Trigonal Pb3PtS8 from first principles

Pb3PtS8 was derived from Sn3PtS8 (R-3m; itself made from SnS2 by substitution) by replacing Sn by Pb.

Method
We optimised the atoms and lattice with plane-wave PBE in VASP, keeping the symmetry. We then ran the hybrid HSE06 (VASP) and GLLB-SC (GPAW) on the result. For comparison we relaxed it with the machine-learned potential PET-MAD-S 1.6.

Computing times, on virtual CPUs of a shared server
Method | k-points | One run
PBE (VASP) | 4×4×4 | not given
GLLB-SC (GPAW) | 4×4×4 | 2.4 min on 2 CPUs
HSE06 (VASP) | 2×2×2 | not given
PET-MAD-S 1.6 | n/a | under 1 s on 1 CPU
One run is the wall time to compute the 12-atom cell from scratch, at fixed geometry with those k-points, plus any analysis of its bands, orbitals and charges, which differs between methods.

Spin-orbit coupling is left out of the properties listed below, though the crystal holds Pb and Pt. The formation energy's elemental references include the S8 molecule.

Properties
Band gap (eV): PBE gives 0.26, HSE06 gives 0.82, GLLB-SC gives 0.75
Formation energy (eV/atom): PBE gives −0.082, PET-MAD-S 1.6 gives −0.219
Volume per atom (Å³): PBE gives 26.27, PET-MAD-S 1.6 gives 25.24
Bulk modulus (GPa): PBE gives 30, PET-MAD-S 1.6 gives 38
Harmonic-mean electron mass (m_e): GLLB-SC gives 0.654
Harmonic-mean hole mass (m_e): GLLB-SC gives 1.65

The PBE gap is so narrow that the bands may be crossed or inverted.

Stability
At 0 K, PBE finds no imaginary vibration at the zone centre.

Structure
The crystal is trigonal (R-3m). Its primitive cell in fractional coordinates:
a, b, c = 7.512, 7.512, 7.512 Å; α, β, γ = 62.32°, 62.32°, 62.32°
S 0.7779 0.2229 0.7779
S 0.7779 0.7779 0.2229
S 0.2229 0.7779 0.7779
S 0.7477 0.7477 0.7477
S 0.2221 0.7771 0.2221
S 0.2221 0.2221 0.7771
S 0.7771 0.2221 0.2221
S 0.2523 0.2523 0.2523
Pb 0 0.5 0
Pb 0 0 0.5
Pb 0.5 0 0
Pt 0 0 0

Pt has 6 S at 2.40 Å; Pb has 6 S at 2.71 to 2.73 Å.